RbEuBr3 (Cmcm)

The starting structure is that of RbPbBr3 (P21/m), with Pb replaced by Eu.

Method
VASP relaxed the atoms and the lattice in PBE+U, with PBE PAW potentials (Br, Rb_sv, Eu), a 520 eV cutoff, Gaussian smearing of 0.05 eV, U = 6 eV on Eu f and 5×2×5 k-points along the computed cell's own vectors. The spins are collinear and spin–orbit coupling is left out, so no moment has an orbital part. An atom's moment is the part within a sphere round it, so the atoms' moments needn't add up to the cell's. In a test, a search of spin orders like the one below ended with antiparallel spins for three in four known antiferromagnets, and with parallel ones for seven in eight ferromagnets.

Computing times, on virtual CPUs of a shared Intel Xeon server
Method | k-points | Work | Runs | Total CPU time
PBE+U (VASP) | 5×2×5 | 1 cell of 10 atoms, relaxed | 7 | 15 h
A total includes any relaxation, mostly from another method's geometry, and further runs for band edges, spin states, other properties or references, whose cells and meshes can differ.

The PBE+U formation energy is against the pure elements, each relaxed by the same method. It includes the fitted corrections of Wang et al. (2021) that the Materials Project uses: −0.534 eV for each Br. In a test on known compounds, such values lay typically 0.05 eV per atom from measured enthalpies, and over 0.18 in one case of ten. It doesn't show whether the crystal is stable against other compounds.

Structure
The crystal is orthorhombic (Cmcm). Its 10-atom cell in POSCAR format:
RbEuBr3
1.0
4.5256 0 -0.0014
0 11.3138 0
-2.2605 0 7.53
Br Rb Eu
6 2 2
Direct
0.3676 0.0562 0.2351
0.6324 0.5562 0.7649
0.3676 0.4438 0.2351
0.6324 0.9438 0.7649
0.9267 0.75 0.3535
0.0733 0.25 0.6465
0.2541 0.75 0.0081
0.7459 0.25 0.9919
0 0 0.5
0 0.5 0.5

Spin moments in μB, in the same order of atoms:
PBE+U: −0.02 −0.02 −0.02 −0.02 −0.02 −0.02 0.00 0.00 6.74 6.74

Results
Property | Method and value
Net spin moment of the 10-atom cell | PBE+U gives 14.00 μB
Formation energy | PBE+U gives −2.302 eV/atom
Volume | PBE+U gives 38.55 Å³ per atom

In PBE+U the state given has parallel spins, and a gap at the computed k-points. Its spins started with sizes of 7 μB on Eu. The crystal was first relaxed from a start with parallel spins, and two other patterns of signs were then tried at that geometry. The first state is the one given. The nearest other had antiparallel spins that cancel, and lay within 1 meV per atom of Eu of it, above or below. So small a difference leaves the true order open. The relaxation kept the symmetry of the atoms and their starting spins. Any distortions of under 0.02 Å were then averaged out. The crystal started in the space group P21/m and ended in Cmcm.